Relaxed structures: GeSb2Se4

In GeSb2Se4, one Ge atom in 4 was replaced by Al, Ga or In. All runs used one cell of 28 atoms, in which the atoms and the lattice relaxed.

Al substituting for Ge in GeSb2Se4 (R3m), 1 in 4, relaxed in rev-vdW-DF2 (VASP):
{"group": "R3m", "cell": {"a": 8.038, "c": 38.716}, "sites": [["Al", "3a", 0, 0, 0.5657], ["Ge", "9b", 0.0051, 0.5026, 0.57], ["Sb", "3a", 0, 0, 0.4278], ["Sb", "3a", 0, 0, 0.9962], ["Sb", "9b", 0.1668, 0.3336, 0.7623], ["Sb", "9b", 0.1669, 0.3339, 0.3308], ["Se", "3a", 0, 0, 0.1362], ["Se", "3a", 0, 0, 0.2895], ["Se", "3a", 0, 0, 0.7122], ["Se", "3a", 0, 0, 0.869], ["Se", "9b", 0.002, 0.501, 0.7109], ["Se", "9b", 0.0113, 0.5056, 0.2875], ["Se", "9b", 0.1669, 0.3338, 0.4688], ["Se", "9b", 0.1714, 0.3427, 0.2042]]}

Ga substituting for Ge in GeSb2Se4 (R3m), 1 in 4, relaxed in rev-vdW-DF2 (VASP):
{"group": "R3m", "cell": {"a": 8.036, "c": 38.796}, "sites": [["Ga", "3a", 0, 0, 0.4356], ["Ge", "9b", 0.1674, 0.3349, 0.7644], ["Sb", "3a", 0, 0, 0.0039], ["Sb", "3a", 0, 0, 0.5724], ["Sb", "9b", 0.0002, 0.5001, 0.002], ["Sb", "9b", 0.0003, 0.5002, 0.5707], ["Se", "3a", 0, 0, 0.1314], ["Se", "3a", 0, 0, 0.2873], ["Se", "3a", 0, 0, 0.7101], ["Se", "3a", 0, 0, 0.863], ["Se", "9b", 0.0002, 0.5001, 0.8643], ["Se", "9b", 0.167, 0.3339, 0.6216], ["Se", "9b", 0.1679, 0.3358, 0.4644], ["Se", "9b", 0.1693, 0.3386, 0.0446]]}

In substituting for Ge in GeSb2Se4 (R3m), 1 in 4, relaxed in rev-vdW-DF2 (VASP):
{"group": "R3m", "cell": {"a": 8.078, "c": 38.841}, "sites": [["Ge", "9b", 0.1674, 0.3347, 0.9019], ["In", "3a", 0, 0, 0.5671], ["Sb", "3a", 0, 0, 0.4283], ["Sb", "3a", 0, 0, 0.9981], ["Sb", "9b", 0.1667, 0.3334, 0.7622], ["Sb", "9b", 0.1668, 0.3337, 0.3314], ["Se", "3a", 0, 0, 0.1357], ["Se", "3a", 0, 0, 0.2901], ["Se", "3a", 0, 0, 0.7124], ["Se", "3a", 0, 0, 0.8686], ["Se", "9b", 0.0038, 0.5019, 0.2895], ["Se", "9b", 0.015, 0.5075, 0.8678], ["Se", "9b", 0.1667, 0.3335, 0.0451], ["Se", "9b", 0.1674, 0.3347, 0.4687]]}
